Relaxed structures: WTe2

In a sheet of WTe2, one Te atom in 24 was replaced by P, As or Se. All runs used one cell of 36 atoms, in which the atoms and the in-plane lattice relaxed.

P substituting for Te in a sheet of WTe2, 1 in 24, spin-polarized, relaxed in PBEsol (GPAW):
36
Lattice="10.4308 6.0222 0 -10.4308 6.0222 0 0 0 16.6455" pbc="T T F"
Te -1.691 1.008 6.507
Te -3.477 4.015 6.479
Te 0.02 3.972 6.507
Te 3.457 3.972 6.507
Te 6.954 4.015 6.479
Te -6.981 4.054 6.507
Te -5.263 7.03 6.507
Te -1.738 7.026 6.476
Te 1.738 7.026 6.479
Te 5.215 7.026 6.476
Te 0.027 10.076 6.507
P 1.738 1.004 6.901
W -3.478 2.009 8.297
W 0.067 1.969 8.339
W 3.41 1.969 8.339
W -5.206 5.013 8.308
W -1.74 5.019 8.297
W 1.738 5.029 8.308
W 5.217 5.019 8.297
W 8.683 5.013 8.308
W -8.692 5.096 8.339
W -3.476 8.031 8.297
W 0.001 8.028 8.297
W 3.476 8.028 8.297
Te -6.948 4.013 10.121
Te -3.468 4.01 10.119
Te 0.001 4.021 10.121
Te 3.476 4.021 10.121
Te 6.945 4.01 10.119
Te -5.211 7.022 10.121
Te -1.738 7.026 10.111
Te 1.738 7.036 10.119
Te 5.215 7.026 10.111
Te 8.688 7.022 10.121
Te -0.006 10.035 10.121
Te 1.738 1.004 10.253

As substituting for Te in a sheet of WTe2, 1 in 24, relaxed in PBEsol (GPAW):
36
Lattice="10.4303 6.022 0 -10.4303 6.022 0 0 0 16.6455" pbc="T T F"
Te -1.686 1.014 6.512
Te -3.482 4.018 6.498
Te 0.018 3.964 6.512
Te 3.459 3.964 6.512
Te 6.959 4.018 6.498
Te -6.988 4.055 6.512
Te -5.268 7.036 6.512
Te -1.738 7.026 6.482
Te 1.738 7.02 6.498
Te 5.215 7.026 6.482
Te 0.035 10.077 6.512
As 1.738 1.004 6.65
W 0.076 1.963 8.342
W 3.4 1.963 8.342
W -5.222 5.022 8.317
W -1.733 5.022 8.307
W 1.738 5.011 8.317
W 5.21 5.022 8.307
W 8.699 5.022 8.317
W -8.692 5.107 8.342
W -3.477 8.023 8.307
W -0.005 8.032 8.307
W 3.482 8.032 8.307
W 6.953 8.023 8.307
Te -1.736 1.007 10.128
Te -3.475 4.013 10.119
Te -0.002 4.011 10.128
Te 3.478 4.011 10.128
Te 6.951 4.013 10.119
Te -5.218 7.029 10.128
Te -1.738 7.026 10.126
Te 1.738 7.028 10.119
Te 5.215 7.026 10.126
Te 0.004 10.037 10.128
Te 3.473 10.037 10.128
Te 1.738 1.004 10.241

Se substituting for Te in a sheet of WTe2, 1 in 24, relaxed in PBEsol (GPAW):
36
Lattice="10.4355 6.0249 0 -10.4355 6.0249 0 0 0 16.6455" pbc="T T F"
Te -1.708 1.009 6.511
Te -6.976 4.041 6.511
Te -3.483 4.02 6.488
Te 0.012 3.988 6.511
Te 3.467 3.988 6.511
Te 6.962 4.02 6.488
Te -5.249 7.034 6.511
Te -1.739 7.029 6.496
Te 1.739 7.023 6.488
Te 5.218 7.029 6.496
Te 0.019 10.066 6.511
Se 1.739 1.004 6.728
W -3.474 2.016 8.306
W 0.047 1.981 8.335
W 3.432 1.981 8.335
W -5.214 5.019 8.316
W -1.744 5.013 8.306
W 1.739 5.025 8.316
W 5.222 5.013 8.306
W 8.693 5.019 8.316
W -8.696 5.075 8.335
W -3.483 8.041 8.306
W 0.009 8.033 8.306
W 3.47 8.033 8.306
Te -1.739 1.006 10.125
Te -3.476 4.015 10.13
Te -0.002 4.015 10.125
Te 3.48 4.015 10.125
Te 6.954 4.015 10.13
Te -5.218 7.031 10.125
Te -1.739 7.029 10.114
Te 1.739 7.032 10.13
Te 5.218 7.029 10.114
Te 0.002 10.041 10.125
Te 3.477 10.041 10.125
Te 1.739 1.004 10.212
